Relaxed structures: In2Al2As3Sb

In In2Al2As3Sb, every Sb atom was replaced by P or Bi. Each began in the structure of In2Al2As3Sb, and the atoms and the lattice relaxed within its symmetry.

In2Al2As3Sb (Pmm2), relaxed in r2SCAN:
{"group": "Pmm2", "cell": {"a": 4.233, "b": 4.255, "c": 12.022}, "sites": [["Al", "1a", 0, 0, 0.5137], ["Al", "1a", 0, 0, 0.9953], ["As", "1b", 0, 0.5, 0.8863], ["As", "1c", 0.5, 0, 0.1051], ["As", "1c", 0.5, 0, 0.6247], ["In", "1d", 0.5, 0.5, 0.2353], ["In", "1d", 0.5, 0.5, 0.7553], ["Sb", "1b", 0, 0.5, 0.3842]]}

In2Al2As3Sb (Pmm2), relaxed in PBEsol:
{"group": "Pmm2", "cell": {"a": 4.225, "b": 4.246, "c": 11.968}, "sites": [["Al", "1a", 0, 0, 0.5137], ["Al", "1a", 0, 0, 0.9954], ["As", "1b", 0, 0.5, 0.8861], ["As", "1c", 0.5, 0, 0.1054], ["As", "1c", 0.5, 0, 0.6249], ["In", "1d", 0.5, 0.5, 0.2353], ["In", "1d", 0.5, 0.5, 0.7553], ["Sb", "1b", 0, 0.5, 0.3839]]}

In2Al2As3P (Pmm2), relaxed in r2SCAN:
{"group": "Pmm2", "cell": {"a": 4.115, "b": 4.128, "c": 11.691}, "sites": [["Al", "1a", 0, 0, 0.5059], ["Al", "1a", 0, 0, 0.9978], ["As", "1b", 0, 0.5, 0.3902], ["As", "1b", 0, 0.5, 0.8817], ["As", "1c", 0.5, 0, 0.1145], ["In", "1d", 0.5, 0.5, 0.2522], ["In", "1d", 0.5, 0.5, 0.7435], ["P", "1c", 0.5, 0, 0.6141]]}

In2Al2As3P (Pmm2), relaxed in PBEsol:
{"group": "Pmm2", "cell": {"a": 4.108, "b": 4.122, "c": 11.643}, "sites": [["Al", "1a", 0, 0, 0.5062], ["Al", "1a", 0, 0, 0.9977], ["As", "1b", 0, 0.5, 0.3901], ["As", "1b", 0, 0.5, 0.8812], ["As", "1c", 0.5, 0, 0.1148], ["In", "1d", 0.5, 0.5, 0.2524], ["In", "1d", 0.5, 0.5, 0.7432], ["P", "1c", 0.5, 0, 0.6143]]}

In2Al2As3Bi (Pmm2), relaxed in PBEsol:
{"group": "Pmm2", "cell": {"a": 4.244, "b": 4.279, "c": 12.099}, "sites": [["Al", "1a", 0, 0, 0.5193], ["Al", "1a", 0, 0, 0.9932], ["As", "1b", 0, 0.5, 0.8863], ["As", "1c", 0.5, 0, 0.1017], ["As", "1c", 0.5, 0, 0.629], ["Bi", "1b", 0, 0.5, 0.384], ["In", "1d", 0.5, 0.5, 0.2293], ["In", "1d", 0.5, 0.5, 0.7574]]}
